Mn3PtRu2Sb3 (P3m1)

This crystal was derived from Mn3PtNi2Sb3 (P3m1; itself made from NiMnSb by substitution) by replacing Ni by Ru.

We optimised the atoms and lattice with plane-wave PBEsol in VASP, keeping the symmetry. We then ran r2SCAN (our DFT code) on the result. For comparison we relaxed it with the machine-learned potential PET-OMat-S.

Computing times, on virtual CPUs of a shared Intel Xeon (Granite Rapids) server
Method | k-points | One run
PBEsol (VASP) | 9×9×3 | not given
r2SCAN (our DFT code) | 9×9×3 | 6.3 min on 1 CPU
PET-OMat-S | n/a | under 1 s on 1 CPU
One run is the wall time to compute the 9-atom cell from scratch, at fixed geometry with those k-points, plus any analysis of its bands, orbitals and charges, which differs between methods.

The density of states is a broadened average over interpolated bands, and can be 20% or more from the value at the Fermi level itself. The formation energy's elemental references include antiferromagnetic fcc Mn. The spins were started parallel, and another order may lie lower.

The crystal is trigonal, P3m1 (No. 156), with a = 4.258 Å, c = 10.471 Å. Its sites are Mn 1c (2/3, 1/3, 0.0760), 1b (1/3, 2/3, 0.4236), 1a (0, 0, 0.7513); Ru 1a (0, 0, 0.9967), 1b (1/3, 2/3, 0.6696); Sb 1a (0, 0, 0.2431), 1c (2/3, 1/3, 0.5892), 1b (1/3, 2/3, 0.9167); Pt 1c (2/3, 1/3, 0.3338).

Method | Formation energy (eV/atom) | Spin moment per atom (μB) | Volume per atom (Å³) | Density of states at E_F (states/eV per atom)
PBEsol | −0.042 | 0.99 | 18.27 | 0.68
PET-OMat-S | −0.094 | n/a | 19.11 | n/a
r2SCAN | n/a | 1.11 | n/a | 0.61

It has no band gap in PBEsol, and the states at the Fermi level are mainly Mn d and Ru d.

At 0 K, PET-OMat-S finds almost no stiffness against one strain.